Tetragonal MgSc7Rh2Ag6 from first principles

This crystal was modelled from Sc4PdAg3 (P4/mmm) by replacing Pd by Rh, then replacing 12.5% of the Sc by Mg in an ordered pattern.

The geometry is from r2SCAN (our DFT code, 500 eV cutoff) under symmetry constraints. Values from the hybrid HSE06 (our DFT code) and PBEsol (VASP) follow a separate relaxation.

Computing times, on virtual CPUs of a shared AMD EPYC server
Method | k-points | One run
r2SCAN (our DFT code) | 7×7×7 | 2.4 min on 2 CPUs
PBEsol (VASP) | 7×7×7 | not given
OFR2 (VASP) | 7×7×7 | not given
r2SCAN+rVV10 (our DFT code) | 7×7×7 | 94 s on 2 CPUs
HSE06 (our DFT code) | 7×7×7 | 2.3 min on 16 CPUs
PBEsol+DMFT (w2dynamics) | 8×8×8 | not given
One run is the wall time to compute the 16-atom cell from scratch, at fixed geometry with those k-points, plus any analysis of its bands, orbitals and charges, which differs between methods. DMFT's k-points and times are for primitive cells, which can have fewer atoms, and one run covers its bands and all the iterations of its loop.

HSE06 tends to make a metal's bands too wide and its moments too large, so a GGA is often nearer to measurement. The density of states is a broadened average over interpolated bands, and can be 20% or more from the value at the Fermi level itself.

{"space_group": "I4mm (No. 107)", "abc_angstrom": [4.648, 4.648, 27.872], "angles": [90, 90, 90], "sites": [["Mg", "2a", 0, 0, 0.058], ["Sc", "2a", 0, 0, 0.5551], ["Sc", "2a", 0, 0, 0.4446], ["Sc", "2a", 0, 0, 0.9476], ["Sc", "2a", 0, 0, 0.1832], ["Sc", "2a", 0, 0, 0.6862], ["Sc", "2a", 0, 0, 0.314], ["Sc", "2a", 0, 0, 0.8149], ["Rh", "4b", 0, 0.5, 0.4994], ["Ag", "4b", 0, 0.5, 0.2497], ["Ag", "4b", 0, 0.5, 0.1201], ["Ag", "4b", 0, 0.5, 0.379]]}

Formation energy (eV/atom): r2SCAN gives −0.448, HSE06 gives −0.487, PBEsol gives −0.438
Volume per atom (Å³): r2SCAN gives 18.82, HSE06 gives 19.02, PBEsol gives 18.34
Density of states within 0.4 eV of E_F (states/eV per atom): r2SCAN gives 0.72, HSE06 gives 0.54, PBEsol gives 0.81

It has no band gap in r2SCAN. It has none in HSE06 either. Dynamical mean-field theory (PBEsol+DMFT in w2dynamics; U = 4.5 eV and J = 0.67 eV on Rh d) describes the paramagnet at 600 K. Such results depend on U and J. The paramagnet is a Fermi liquid. It has a mass enhancement of 1.0 and no large unscreened d moment.

At 0 K, the machine-learned potential PET-MAD-S 1.6 finds no imaginary vibration in a supercell of 64 atoms. Its r2SCAN energy of mixing from Sc4RhAg3 and Mg4RhAg3 in the P4/mmm structure is +5 meV/atom.